Relaxed structures: VPt14Zn

One point defect at a time was put into VPt14Zn: Pt vacancy (site 1 of 5); O interstitial. The perfect cell has 32 atoms. Its lattice was held, and the atoms relaxed.

VPt14Zn (P4/mmm), relaxed in r2SCAN:
{"group": "P4/mmm", "cell": {"a": 5.507, "c": 7.907}, "sites": [["Pt", "1b", 0, 0, 0.5], ["Pt", "1d", 0.5, 0.5, 0.5], ["Pt", "2e", 0, 0.5, 0.5], ["Pt", "2f", 0, 0.5, 0], ["Pt", "8r", 0.248, 0.248, 0.2408], ["V", "1a", 0, 0, 0], ["Zn", "1c", 0.5, 0.5, 0]]}

VPt14Zn (P4/mmm), relaxed in r2SCAN+D3(BJ)-ATM:
{"group": "P4/mmm", "cell": {"a": 5.497, "c": 7.893}, "sites": [["Pt", "1b", 0, 0, 0.5], ["Pt", "1d", 0.5, 0.5, 0.5], ["Pt", "2e", 0, 0.5, 0.5], ["Pt", "2f", 0, 0.5, 0], ["Pt", "8r", 0.2481, 0.2481, 0.2409], ["V", "1a", 0, 0, 0], ["Zn", "1c", 0.5, 0.5, 0]]}

A neutral Pt vacancy (site 1 of 5) in VPt14Zn (P4/mmm), 32-atom cell, relaxed in r2SCAN:
{"group": "I4/mmm", "cell": {"a": 7.788, "c": 15.815}, "sites": [["Pt", "2a", 0, 0, 0], ["Pt", "4c", 0, 0.5, 0], ["Pt", "8f", 0.25, 0.25, 0.25], ["Pt", "8h", 0.2485, 0.2485, 0.5], ["Pt", "16n", 0, 0.2439, 0.3732], ["Pt", "16n", 0, 0.2499, 0.1294], ["V", "4e", 0, 0, 0.252], ["Zn", "4d", 0, 0.5, 0.25]]}

A neutral Pt vacancy (site 1 of 5) in VPt14Zn (P4/mmm), 32-atom cell, relaxed in PBEsol:
{"group": "I4/mmm", "cell": {"a": 7.748, "c": 15.706}, "sites": [["Pt", "2a", 0, 0, 0], ["Pt", "4c", 0, 0.5, 0], ["Pt", "8f", 0.25, 0.25, 0.25], ["Pt", "8h", 0.2477, 0.2477, 0.5], ["Pt", "16n", 0, 0.244, 0.3735], ["Pt", "16n", 0, 0.2497, 0.1288], ["V", "4e", 0, 0, 0.2516], ["Zn", "4d", 0, 0.5, 0.25]]}

A neutral Pt vacancy (site 1 of 5) in VPt14Zn (P4/mmm), 32-atom cell, relaxed in r2SCAN+D3(BJ)-ATM:
{"group": "I4/mmm", "cell": {"a": 7.774, "c": 15.785}, "sites": [["Pt", "2a", 0, 0, 0], ["Pt", "4c", 0, 0.5, 0], ["Pt", "8f", 0.25, 0.25, 0.25], ["Pt", "8h", 0.2483, 0.2483, 0.5], ["Pt", "16n", 0, 0.2439, 0.3732], ["Pt", "16n", 0, 0.25, 0.1294], ["V", "4e", 0, 0, 0.2518], ["Zn", "4d", 0, 0.5, 0.25]]}

A neutral O interstitial in VPt14Zn (P4/mmm), 32-atom cell, relaxed in r2SCAN:
{"group": "I4mm", "cell": {"a": 7.788, "c": 15.815}, "sites": [["O", "2a", 0, 0, 0.4163], ["Pt", "2a", 0, 0, 0.242], ["Pt", "2a", 0, 0, 0.7456], ["Pt", "4b", 0, 0.5, 0.2511], ["Pt", "8c", 0.2492, 0.2492, 0.7469], ["Pt", "8c", 0.2499, 0.2499, 0.4976], ["Pt", "8d", 0, 0.245, 0.8783], ["Pt", "8d", 0, 0.2491, 0.1172], ["Pt", "8d", 0, 0.2629, 0.3733], ["Pt", "8d", 0, 0.2634, 0.6211], ["V", "4b", 0, 0.5, 0.4992], ["Zn", "2a", 0, 0, 0.5344], ["Zn", "2a", 0, 0, 0.9983]]}

A neutral O interstitial in VPt14Zn (P4/mmm), 32-atom cell, relaxed in PBEsol:
{"group": "I4mm", "cell": {"a": 7.748, "c": 15.706}, "sites": [["O", "2a", 0, 0, 0.4159], ["Pt", "2a", 0, 0, 0.2424], ["Pt", "2a", 0, 0, 0.7459], ["Pt", "4b", 0, 0.5, 0.2506], ["Pt", "8c", 0.2494, 0.2494, 0.4976], ["Pt", "8c", 0.2495, 0.2495, 0.7471], ["Pt", "8d", 0, 0.2456, 0.8779], ["Pt", "8d", 0, 0.2491, 0.1174], ["Pt", "8d", 0, 0.2627, 0.3732], ["Pt", "8d", 0, 0.2632, 0.6217], ["V", "4b", 0, 0.5, 0.4989], ["Zn", "2a", 0, 0, 0.5343], ["Zn", "2a", 0, 0, 0.9982]]}

A neutral O interstitial in VPt14Zn (P4/mmm), 32-atom cell, relaxed in r2SCAN+D3(BJ)-ATM:
{"group": "I4mm", "cell": {"a": 7.774, "c": 15.785}, "sites": [["O", "2a", 0, 0, 0.4163], ["Pt", "2a", 0, 0, 0.2421], ["Pt", "2a", 0, 0, 0.7456], ["Pt", "4b", 0, 0.5, 0.2511], ["Pt", "8c", 0.2492, 0.2492, 0.7469], ["Pt", "8c", 0.2498, 0.2498, 0.4976], ["Pt", "8d", 0, 0.245, 0.8783], ["Pt", "8d", 0, 0.2491, 0.1172], ["Pt", "8d", 0, 0.2629, 0.3733], ["Pt", "8d", 0, 0.2633, 0.6211], ["V", "4b", 0, 0.5, 0.4992], ["Zn", "2a", 0, 0, 0.5343], ["Zn", "2a", 0, 0, 0.9983]]}
